Relaxed structures: GeSi2O6

Biaxial strain was applied to GeSi2O6 in the (001) plane. Positive strain is tensile. Indices refer to the conventional cell of the ordered crystal (C2). On the hexagonal axes of the simpler crystal in which Si and Ge aren't told apart, (001) is of the type {0001}. The atoms and the rest of the lattice relaxed, so that the only stress is the imposed one.

GeSi2O6 (C2), -1% biaxial strain in the (001) plane, relaxed in r2SCAN (VASP):
{"group": "C2", "cell": {"a": 8.564, "b": 4.854, "c": 5.515, "beta": 90.48}, "sites": [["Ge", "2a", 0, 0.4616, 0], ["O", "4c", 0.0616, 0.6666, 0.7607], ["O", "4c", 0.1478, 0.2521, 0.1126], ["O", "4c", 0.2116, 0.0803, 0.5603], ["Si", "4c", 0.2291, 0.7702, 0.6625]]}

GeSi2O6 (C2), -0.5% biaxial strain in the (001) plane, relaxed in r2SCAN (VASP):
{"group": "C2", "cell": {"a": 8.607, "b": 4.878, "c": 5.505, "beta": 90.53}, "sites": [["Ge", "2a", 0, 0.4629, 0], ["O", "4c", 0.0629, 0.6674, 0.7617], ["O", "4c", 0.147, 0.2542, 0.113], ["O", "4c", 0.212, 0.0775, 0.5588], ["Si", "4c", 0.2296, 0.7695, 0.6626]]}

GeSi2O6 (C2), -0.5% biaxial strain in the (001) plane, relaxed in PBEsol (VASP):
{"group": "C2", "cell": {"a": 8.622, "b": 4.907, "c": 5.521, "beta": 90.6}, "sites": [["Ge", "2a", 0, 0.4642, 0], ["O", "4c", 0.0618, 0.668, 0.7612], ["O", "4c", 0.1472, 0.2548, 0.1109], ["O", "4c", 0.2111, 0.0761, 0.5577], ["Si", "4c", 0.2296, 0.769, 0.663]]}

GeSi2O6 (C2), +0.5% biaxial strain in the (001) plane, relaxed in r2SCAN (VASP):
{"group": "C2", "cell": {"a": 8.694, "b": 4.927, "c": 5.485, "beta": 90.61}, "sites": [["Ge", "2a", 0, 0.4653, 0], ["O", "4c", 0.0656, 0.669, 0.7641], ["O", "4c", 0.1453, 0.2583, 0.114], ["O", "4c", 0.2129, 0.0718, 0.5555], ["Si", "4c", 0.2305, 0.7682, 0.6629]]}

GeSi2O6 (C2), +0.5% biaxial strain in the (001) plane, relaxed in PBEsol (VASP):
{"group": "C2", "cell": {"a": 8.709, "b": 4.956, "c": 5.501, "beta": 90.69}, "sites": [["Ge", "2a", 0, 0.4668, 0], ["O", "4c", 0.0644, 0.6698, 0.7636], ["O", "4c", 0.1456, 0.259, 0.1119], ["O", "4c", 0.212, 0.0702, 0.5542], ["Si", "4c", 0.2305, 0.7676, 0.6633]]}

GeSi2O6 (C2), +1% biaxial strain in the (001) plane, relaxed in r2SCAN (VASP):
{"group": "C2", "cell": {"a": 8.737, "b": 4.952, "c": 5.475, "beta": 90.66}, "sites": [["Ge", "2a", 0, 0.4667, 0], ["O", "4c", 0.0669, 0.6699, 0.7654], ["O", "4c", 0.1445, 0.2604, 0.1146], ["O", "4c", 0.2133, 0.0688, 0.5537], ["Si", "4c", 0.231, 0.7675, 0.663]]}

GeSi2O6 (C2), +1% biaxial strain in the (001) plane, other dimensions held, relaxed in r2SCAN (VASP):
{"group": "C2", "cell": {"a": 8.737, "b": 4.952, "c": 5.495, "beta": 90.58}, "sites": [["Ge", "2a", 0, 0.467, 0], ["O", "4c", 0.0675, 0.67, 0.7663], ["O", "4c", 0.1439, 0.2607, 0.116], ["O", "4c", 0.2134, 0.0684, 0.5532], ["Si", "4c", 0.2314, 0.7674, 0.663]]}

GeSi2O6 (C2), +1% biaxial strain in the (001) plane, other dimensions held, relaxed in PBEsol (VASP):
{"group": "C2", "cell": {"a": 8.752, "b": 4.981, "c": 5.511, "beta": 90.66}, "sites": [["Ge", "2a", 0, 0.4686, 0], ["O", "4c", 0.0663, 0.6709, 0.7657], ["O", "4c", 0.1442, 0.2617, 0.1137], ["O", "4c", 0.2124, 0.0664, 0.5515], ["Si", "4c", 0.2314, 0.7667, 0.6634]]}
